Relaxed structures: FePt3

In FePt3, one Fe atom in 8 was replaced by Mg or Si. All runs used one cell of 32 atoms, in which the atoms and the lattice relaxed.

Mg substituting for Fe in FePt3 (Pm-3m), 1 in 8, spin-polarized, not the ground state, relaxed in PBEsol (VASP):
{"group": "Pm-3m", "cell": {"a": 7.724}, "sites": [["Fe", "1b", 0.5, 0.5, 0.5], ["Fe", "3c", 0, 0.5, 0.5], ["Fe", "3d", 0, 0, 0.5], ["Mg", "1a", 0, 0, 0], ["Pt", "12i", 0, 0.2528, 0.2528], ["Pt", "12j", 0.2505, 0.2505, 0.5]]}

Mg substituting for Fe in FePt3 (Pm-3m), 1 in 8, spin-polarized, not the ground state, relaxed in LDA (our DFT code):
{"group": "Pm-3m", "cell": {"a": 7.667}, "sites": [["Fe", "1b", 0.5, 0.5, 0.5], ["Fe", "3c", 0, 0.5, 0.5], ["Fe", "3d", 0, 0, 0.5], ["Mg", "1a", 0, 0, 0], ["Pt", "12i", 0, 0.2528, 0.2528], ["Pt", "12j", 0.2505, 0.2505, 0.5]]}

Mg substituting for Fe in FePt3 (Pm-3m), 1 in 8, spin-polarized, not the ground state, relaxed in r2SCAN (our DFT code):
{"group": "Pm-3m", "cell": {"a": 7.786}, "sites": [["Fe", "1b", 0.5, 0.5, 0.5], ["Fe", "3c", 0, 0.5, 0.5], ["Fe", "3d", 0, 0, 0.5], ["Mg", "1a", 0, 0, 0], ["Pt", "12i", 0, 0.2527, 0.2527], ["Pt", "12j", 0.2505, 0.2505, 0.5]]}

Si substituting for Fe in FePt3 (Pm-3m), 1 in 8, spin-polarized, not the ground state, relaxed in PBEsol (VASP):
{"group": "Pm-3m", "cell": {"a": 7.714}, "sites": [["Fe", "1b", 0.5, 0.5, 0.5], ["Fe", "3c", 0, 0.5, 0.5], ["Fe", "3d", 0, 0, 0.5], ["Pt", "12i", 0, 0.2501, 0.2501], ["Pt", "12j", 0.2501, 0.2501, 0.5], ["Si", "1a", 0, 0, 0]]}

Si substituting for Fe in FePt3 (Pm-3m), 1 in 8, spin-polarized, not the ground state, relaxed in LDA (our DFT code):
{"group": "Pm-3m", "cell": {"a": 7.657}, "sites": [["Fe", "1b", 0.5, 0.5, 0.5], ["Fe", "3c", 0, 0.5, 0.5], ["Fe", "3d", 0, 0, 0.5], ["Pt", "12i", 0, 0.2504, 0.2504], ["Pt", "12j", 0.2501, 0.2501, 0.5], ["Si", "1a", 0, 0, 0]]}

Si substituting for Fe in FePt3 (Pm-3m), 1 in 8, spin-polarized, not the ground state, relaxed in r2SCAN (our DFT code):
{"group": "Pm-3m", "cell": {"a": 7.777}, "sites": [["Fe", "1b", 0.5, 0.5, 0.5], ["Fe", "3c", 0, 0.5, 0.5], ["Fe", "3d", 0, 0, 0.5], ["Pt", "12i", 0, 0.2497, 0.2497], ["Pt", "12j", 0.2499, 0.2499, 0.5], ["Si", "1a", 0, 0, 0]]}
